Tetragonal Fe3Pd2Pt2Ni from first principles

Fe3Pd2Pt2Ni was built from Fe3Pd4Ni (I4/mmm) by making a 1 + 1 superlattice of Pd and Pt (001) planes.

We optimised the atoms and lattice with plane-wave PBEsol in VASP, keeping the symmetry. We then ran the hybrid HSE06 (our DFT code) on the result.

Computing times, on virtual CPUs of a shared AMD EPYC server
Method | k-points | One run
PBEsol (VASP) | 11×11×11 | not given
mBEEF (VASP) | 11×11×11 | not given
r2SCAN (our DFT code) | 11×11×11 | 2.6 min on 2 CPUs
HSE06 (our DFT code) | 10×10×10 | 3.7 min on 16 CPUs
HSE12 (our DFT code) | 10×10×10 | 4.6 min on 16 CPUs
PBEsol+DMFT (w2dynamics) | 10×10×10 | not given
One run is the wall time to compute the 8-atom cell from scratch, at fixed geometry with those k-points, plus any analysis of its bands, orbitals and charges, which differs between methods. DMFT's k-points and times are for primitive cells, which can have fewer atoms, and one run covers its bands and all the iterations of its loop.

The anisotropy is the energy with the spins across an axis, as a mean over such directions, less that with them along it. Here that axis is the crystal's main axis of symmetry. It is the spin-orbit part alone, with no dipolar or shape energy, for a perfectly ordered crystal at 0 K, from the magnetic force theorem on a finer k-mesh than the one listed (in the first method, 17×17×17). In tests on 17 metals, PBEsol gave the measured sign for 16, but came within a factor of two for only 10. HSE06 tends to make a metal's bands too wide and its moments too large, so a GGA is often nearer to measurement. Bulk Fe3Pd2Pt2Ni (1 + 1 superlattice) was computed with parallel spins. At its relaxed geometry under PBEsol, the lower of two antiparallel starts ends within 15 meV per magnetic atom, so the true order is left open.

Property | Method and value
Formation energy (eV/atom) | PBEsol gives −0.120
Spin moment per atom (μB) | PBEsol gives 1.37, HSE06 gives 1.54
Volume per atom (Å³) | PBEsol gives 13.17
Magnetocrystalline anisotropy (positive for an easy axis), in meV/atom | PBEsol gives 0.435

It has no band gap in PBEsol. It has none in HSE06 or HSE12 either. r2SCAN in our DFT code disagrees on the magnetocrystalline anisotropy (positive for an easy axis), giving 0.190 meV/atom. Dynamical mean-field theory (PBEsol+DMFT in w2dynamics; U = 6.6 eV and J = 0.82 eV on Fe d; U = 8.5 eV and J = 0.93 eV on Ni d; U = 5.1 eV and J = 0.7 eV on Pd d) describes the paramagnet at 600 K. Such results depend on U and J. The paramagnet is a bad metal, in which d electrons of Fe scatter too strongly to form quasiparticles, so it has no mass enhancement. It has unscreened d moments of up to 2.8 μB.

At 0 K, the machine-learned potential MACE-MPA-0 finds no imaginary vibration in a supercell of 32 atoms.

data_Fe3Pd2Pt2Ni
_symmetry_space_group_name_H-M 'I4mm'
_symmetry_Int_Tables_number 107
_cell_length_a 3.79
_cell_length_b 3.79
_cell_length_c 14.675
_cell_angle_alpha 90
_cell_angle_beta 90
_cell_angle_gamma 90
loop_
_atom_site_label
_atom_site_fract_x
_atom_site_fract_y
_atom_site_fract_z
Fe1 0 0 0.9995
Fe2 0 0 0.2512
Fe3 0 0 0.7494
Ni1 0 0 0.5001
Pt1 0 0.5 0.1243
Pd1 0 0.5 0.3757